Relaxed structures: CuInSe2

One point defect at a time was put into CuInSe2: Cu vacancy; Cu interstitial; He interstitial. The perfect cell has 32 atoms. Its lattice was held, and the atoms relaxed.

A neutral Cu vacancy in CuInSe2 (P-4m2), 32-atom cell, relaxed in r2SCAN (VASP):
{"group": "I-42m", "cell": {"a": 11.672, "c": 11.557}, "sites": [["Cu", "2b", 0, 0, 0.5], ["Cu", "4c", 0, 0.5, 0], ["Cu", "8i", 0.2485, 0.2485, 0.995], ["In", "16j", 0.0039, 0.2482, 0.7524], ["Se", "8i", 0.1218, 0.1218, 0.8924], ["Se", "8i", 0.1248, 0.1248, 0.3882], ["Se", "16j", 0.1251, 0.3744, 0.1104]]}

A neutral Cu vacancy in CuInSe2 (P-4m2), 32-atom cell, relaxed in PBEsol (VASP):
{"group": "I-42m", "cell": {"a": 11.607, "c": 11.475}, "sites": [["Cu", "2b", 0, 0, 0.5], ["Cu", "4c", 0, 0.5, 0], ["Cu", "8i", 0.2482, 0.2482, 0.9945], ["In", "16j", 0.0041, 0.248, 0.7528], ["Se", "8i", 0.1203, 0.1203, 0.8959], ["Se", "8i", 0.1249, 0.1249, 0.39], ["Se", "16j", 0.1254, 0.3744, 0.1084]]}

A neutral Cu interstitial in CuInSe2 (P-4m2), 32-atom cell, relaxed in PBEsol (VASP):
{"group": "I-42m", "cell": {"a": 11.607, "c": 11.475}, "sites": [["Cu", "2a", 0, 0, 0], ["Cu", "4d", 0, 0.5, 0.25], ["Cu", "4e", 0, 0, 0.2322], ["Cu", "8i", 0.245, 0.245, 0.7543], ["In", "8f", 0, 0.2606, 0], ["In", "8g", 0, 0.2448, 0.5], ["Se", "8i", 0.1216, 0.1216, 0.6462], ["Se", "8i", 0.1291, 0.1291, 0.137], ["Se", "16j", 0.1212, 0.3718, 0.3565]]}

A neutral He interstitial in CuInSe2 (P-4m2), 32-atom cell, relaxed in r2SCAN (VASP):
{"group": "Fmm2", "cell": {"a": 16.506, "b": 16.506, "c": 11.557}, "sites": [["Cu", "8d", 0.1238, 0, 0.6168], ["Cu", "8d", 0.1282, 0, 0.123], ["Cu", "16e", 0.1259, 0.2491, 0.1161], ["He", "4a", 0, 0, 0.99], ["In", "8c", 0, 0.1249, 0.3691], ["In", "8c", 0, 0.1287, 0.8634], ["In", "16e", 0.2499, 0.1254, 0.8681], ["Se", "4a", 0, 0, 0.2307], ["Se", "4a", 0, 0, 0.7278], ["Se", "8b", 0.25, 0.25, 0.228], ["Se", "8c", 0, 0.2474, 0.2249], ["Se", "8d", 0.248, 0, 0.7291], ["Se", "16e", 0.1248, 0.1247, 0.0064], ["Se", "16e", 0.1252, 0.1252, 0.5076]]}

A neutral He interstitial in CuInSe2 (P-4m2), 32-atom cell, relaxed in PBEsol (VASP):
{"group": "Fmm2", "cell": {"a": 16.414, "b": 16.414, "c": 11.475}, "sites": [["Cu", "8d", 0.1237, 0, 0.6169], ["Cu", "8d", 0.1278, 0, 0.1231], ["Cu", "16e", 0.126, 0.249, 0.116], ["He", "4a", 0, 0, 0.9883], ["In", "8c", 0, 0.1248, 0.3693], ["In", "8c", 0, 0.1293, 0.863], ["In", "16e", 0.2498, 0.1253, 0.8682], ["Se", "4a", 0, 0, 0.2289], ["Se", "4a", 0, 0, 0.7263], ["Se", "8b", 0.25, 0.25, 0.2262], ["Se", "8c", 0, 0.2471, 0.2225], ["Se", "8d", 0.248, 0, 0.7272], ["Se", "16e", 0.1247, 0.1244, 0.0085], ["Se", "16e", 0.1253, 0.1253, 0.5098]]}
